Relaxed structures: HfTiO4

One point defect at a time was put into HfTiO4: O vacancy (site 3 of 4); O vacancy (site 4 of 4). The perfect cell has 24 atoms. Its lattice was held, and the atoms relaxed.

A neutral O vacancy (site 3 of 4) in HfTiO4 (P21), 24-atom cell, relaxed in PBE (VASP):
23
Lattice="4.1414 0 5.1131 -5.0063 5.0614 0.0038 -5.0063 -5.0614 0.0038" pbc="T T T"
Hf -6.457 2.733 0.221
Hf -6.461 -2.315 0.252
O -4.723 1.685 0.548
O -2.954 -1.227 1.204
O -2.95 3.816 1.193
O -7.627 1.219 1.39
O -2.456 1.209 1.447
O -5.627 -1.618 2.083
O -0.638 -1.62 2.087
Ti -4.037 -2.753 2.405
Ti -4.052 2.232 2.373
Ti -6.882 -0.295 2.747
Ti -1.782 -0.278 2.75
O -0.192 0.911 2.97
O -5.255 0.964 3.063
O -3.408 -1.291 3.716
O 1.609 -1.341 3.662
O -2.905 1.288 3.919
O -2.855 -3.777 3.952
O -1.117 -0.876 4.558
O -1.181 4.28 4.603
Hf -4.419 0.182 4.867
Hf 0.599 0.207 4.893

A neutral O vacancy (site 4 of 4) in HfTiO4 (P21), 24-atom cell, relaxed in PBE (VASP):
23
Lattice="4.1414 0 5.1131 -5.0063 5.0614 0.0038 -5.0063 -5.0614 0.0038" pbc="T T T"
Hf -6.461 -2.305 0.22
Hf -6.437 2.689 0.173
O -4.713 1.718 0.538
O -4.687 -3.293 0.553
O -3 3.829 1.216
O -2.758 -1.221 1.254
O -7.446 1.208 1.441
O -2.462 1.219 1.434
O -5.657 -1.583 2.11
Ti -4.079 -2.833 2.373
Ti -3.954 2.209 2.358
Ti -6.865 -0.252 2.756
Ti -1.962 -0.198 2.79
O -0.205 0.841 2.965
O -5.248 1.009 3.035
O 1.573 -1.365 3.662
O -3.445 -1.32 3.7
O -2.93 -3.774 3.937
O -2.878 1.248 3.933
O -1.118 -0.9 4.482
O -1.2 4.273 4.628
Hf -4.472 0.209 4.92
Hf 0.584 0.18 4.875
